Ru2MoGe2Si4 (Cm)

Ru2MoGe2Si4 was built from W2MoGe2Si4 (Cm; itself made from WSi2 by substitution) by replacing W by Ru.

How was it computed?
We optimised the atoms and lattice with plane-wave PBE in GPAW, keeping the symmetry. For comparison we relaxed it with the machine-learned potential PET-OMAD-S.

Computing times, on virtual CPUs of a shared server
Method | k-points | One run
PBE (GPAW) | 9×9×9 | 5.6 min on 8 CPUs
r2SCAN+rVV10 (VASP) | 9×9×9 | not given
PET-OMAD-S | n/a | under 1 s on 1 CPU
One run is the wall time to compute the 9-atom cell from scratch, at fixed geometry with those k-points, plus any analysis of its bands, orbitals and charges, which differs between methods.

An atom moved by 1.0 Å as the cell relaxed, so its bonds may not be those that it was built with. The cell's proportions changed by 48% as it relaxed. The density of states is a broadened average over interpolated bands, and can be 20% or more from the value at the Fermi level itself.

Where are the atoms?
{"space_group": "Cm (No. 8)", "abc_angstrom": [12.409, 3.362, 6.747], "angles": [90, 111.98, 90], "sites": [["Si", "2a", 0.0036, 0, 0.3388], ["Si", "2a", 0.2502, 0, 0.649], ["Si", "2a", 0.7232, 0, 0.0112], ["Si", "2a", 0.6682, 0, 0.3315], ["Ge", "2a", 0.9372, 0, 0.662], ["Ge", "2a", 0.409, 0, 0.004], ["Mo", "2a", 0.3325, 0, 0.33], ["Ru", "2a", 0.0779, 0, 0.0458], ["Ru", "2a", 0.5983, 0, 0.6277]]}

What does the calculation predict?
Formation energy (eV/atom): PBE gives −0.276, PET-OMAD-S gives −0.370
Volume per atom (Å³): PBE gives 14.50, PET-OMAD-S gives 13.99
Bulk modulus (GPa): PET-OMAD-S gives 161
Density of states at E_F (states/eV per atom): PBE gives 0.36

It has no band gap in PBE.

What is known of its stability?
At 0 K, PET-OMAD-S finds it unstable, with imaginary vibration in a supercell of 72 atoms (down to 81i cm⁻¹).